Relaxed structures: MnMoP2

In MnMoP2, every Mn atom was replaced by Ti, V or Re. Each began in the structure of MnMoP2, and the atoms and the lattice relaxed within its symmetry.

MnMoP2 (P63/mmc), spin-polarized, relaxed in r2SCAN (our DFT code):
{"group": "P6_3/mmc", "cell": {"a": 3.258, "c": 12.03}, "sites": [["Mn", "2a", 0, 0, 0], ["Mo", "2b", 0, 0, 0.25], ["P", "4f", "1/3", "2/3", 0.1187]]}

MnMoP2 (P63/mmc), spin-polarized, relaxed in LDA (VASP):
{"group": "P6_3/mmc", "cell": {"a": 3.188, "c": 11.681}, "sites": [["Mn", "2a", 0, 0, 0], ["Mo", "2b", 0, 0, 0.25], ["P", "4f", "1/3", "2/3", 0.1144]]}

MnMoP2 (P63/mmc), spin-polarized, relaxed in HSE06 (our DFT code) (doubtful):
{"group": "P6_3/mmc", "cell": {"a": 3.271, "c": 12.262}, "sites": [["Mn", "2a", 0, 0, 0], ["Mo", "2b", 0, 0, 0.25], ["P", "4f", "1/3", "2/3", 0.1247]]}

TiMoP2 (P63/mmc), relaxed in PBEsol (our DFT code):
{"group": "P6_3/mmc", "cell": {"a": 3.2, "c": 12.954}, "sites": [["Mo", "2b", 0, 0, 0.25], ["P", "4f", "1/3", "2/3", 0.127], ["Ti", "2a", 0, 0, 0]]}

TiMoP2 (P63/mmc), relaxed in LDA (VASP):
{"group": "P6_3/mmc", "cell": {"a": 3.187, "c": 12.881}, "sites": [["Mo", "2b", 0, 0, 0.25], ["P", "4f", "1/3", "2/3", 0.1267], ["Ti", "2a", 0, 0, 0]]}

VMoP2 (P63/mmc), relaxed in PBEsol (our DFT code):
{"group": "P6_3/mmc", "cell": {"a": 3.148, "c": 12.591}, "sites": [["Mo", "2b", 0, 0, 0.25], ["P", "4f", "1/3", "2/3", 0.1213], ["V", "2a", 0, 0, 0]]}

VMoP2 (P63/mmc), relaxed in LDA (VASP):
{"group": "P6_3/mmc", "cell": {"a": 3.136, "c": 12.53}, "sites": [["Mo", "2b", 0, 0, 0.25], ["P", "4f", "1/3", "2/3", 0.1211], ["V", "2a", 0, 0, 0]]}

ReMoP2 (P63/mmc), relaxed in PBEsol (our DFT code):
{"group": "P6_3/mmc", "cell": {"a": 3.232, "c": 12.396}, "sites": [["Mo", "2b", 0, 0, 0.25], ["P", "4f", "1/3", "2/3", 0.125], ["Re", "2a", 0, 0, 0]]}

ReMoP2 (P63/mmc), relaxed in LDA (VASP):
{"group": "P6_3/mmc", "cell": {"a": 3.226, "c": 12.363}, "sites": [["Mo", "2b", 0, 0, 0.25], ["P", "4f", "1/3", "2/3", 0.1254], ["Re", "2a", 0, 0, 0]]}

ReMoP2 (P63/mmc), relaxed in HSE06 (our DFT code):
{"group": "P6_3/mmc", "cell": {"a": 3.223, "c": 12.418}, "sites": [["Mo", "2b", 0, 0, 0.25], ["P", "4f", "1/3", "2/3", 0.1258], ["Re", "2a", 0, 0, 0]]}

VMoP2 (P63/mmc), held on the lattice of MnMoP2, relaxed in r2SCAN (our DFT code):
{"group": "P6_3/mmc", "cell": {"a": 3.257, "c": 12.037}, "sites": [["Mo", "2b", 0, 0, 0.25], ["P", "4f", "1/3", "2/3", 0.1211], ["V", "2a", 0, 0, 0]]}

VMoP2 (P63/mmc), held on the lattice of MnMoP2, relaxed in PBEsol (our DFT code):
{"group": "P6_3/mmc", "cell": {"a": 3.204, "c": 11.77}, "sites": [["Mo", "2b", 0, 0, 0.25], ["P", "4f", "1/3", "2/3", 0.1204], ["V", "2a", 0, 0, 0]]}

VMoP2 (P63/mmc), held on the lattice of MnMoP2, relaxed in LDA (VASP):
{"group": "P6_3/mmc", "cell": {"a": 3.188, "c": 11.681}, "sites": [["Mo", "2b", 0, 0, 0.25], ["P", "4f", "1/3", "2/3", 0.1201], ["V", "2a", 0, 0, 0]]}
